BiMoN3 (C2/c)

This crystal was derived from YMoN3 (C2/c) by replacing Y by Bi.

VASP relaxed the cell in r2SCAN, with PBE PAW potentials (N, Mo_sv, Bi_d), a 520 eV cutoff, Gaussian smearing of 0.02 eV. That geometry also served for the hybrid HSE06 (VASP). A copy was also relaxed with PBEsol (VASP).

Computing times, on virtual CPUs of a shared Intel Xeon server
Method | k-points | One run
r2SCAN (VASP) | 3×3×4 | 8.6 min on 2 CPUs
PBEsol (VASP) | 3×3×4 | 3.3 min on 2 CPUs
DSH (VASP) | 2×2×2 | 6.8 min on 12 CPUs
HSE06 (VASP) | 2×2×2 | 5.3 min on 12 CPUs
One run is the wall time to compute the 20-atom cell from scratch, at fixed geometry with those k-points, plus any analysis of its bands, orbitals and charges, which differs between methods. One run of DSH (VASP) leaves out the run for its permittivity.

Spin-orbit coupling is left out of the properties listed below, though the crystal holds Bi. Optical values are for the mean permittivity over polarisations, from direct transitions, broadened by 0.1 eV or more, and lack excitons, local fields and phonons. They have a k-mesh of their own (4×4×6), which can leave them a few per cent off. For HSE06 they come from the transitions of r2SCAN, all moved by the difference between the direct gaps, which can jump by a few tenths of an eV where that gap changes its k-point or its bands. The onset of absorption is not the band gap. In tests on known crystals, it was typically 23% too low in PBEsol and 8% too low in r2SCAN, but 9% too high with the hybrid HSE06.

The crystal is monoclinic (C2/c). Its primitive cell in extended XYZ format, in Å:
20
Lattice="5.581 -5.1922 0.2377 5.581 5.1922 0.2377 -2.0111 0 5.7858" pbc="T T T"
N 5.538 -3.545 4.046
N 3.613 3.545 2.215
N 2.607 -3.545 5.108
N 6.543 3.545 1.153
N 6.567 -2.321 1.129
N 2.584 2.321 5.132
N 3.59 -2.321 2.239
N 5.561 2.321 4.022
N 6.771 -0.239 3.368
N 2.38 0.239 2.893
N 1.374 -0.239 5.786
N 7.776 0.239 0.475
Bi 5.078 -3.832 1.684
Bi 4.073 3.832 4.577
Bi 5.078 1.985 1.684
Bi 4.073 -1.985 4.577
Mo 7.578 -1 1.873
Mo 1.573 1 4.388
Mo 2.578 -1 1.495
Mo 6.572 1 4.766

At 0 K, the machine-learned potential PET-MAD-S 1.6 finds no imaginary vibration in a supercell of 40 atoms.

Property | Method and value
Band gap (eV) | r2SCAN gives 0.80, HSE06 gives 1.20, PBEsol gives 0.68
Formation energy (eV/atom) | r2SCAN gives −0.003, PBEsol gives 0.028
Volume per atom (Å³) | r2SCAN gives 17.01, PBEsol gives 16.02
Onset of strong absorption (10 per μm), in eV | r2SCAN gives 1.87, HSE06 gives 2.17, PBEsol gives 1.73

In r2SCAN the valence edge is mainly N p; the conduction edge is mainly Mo d.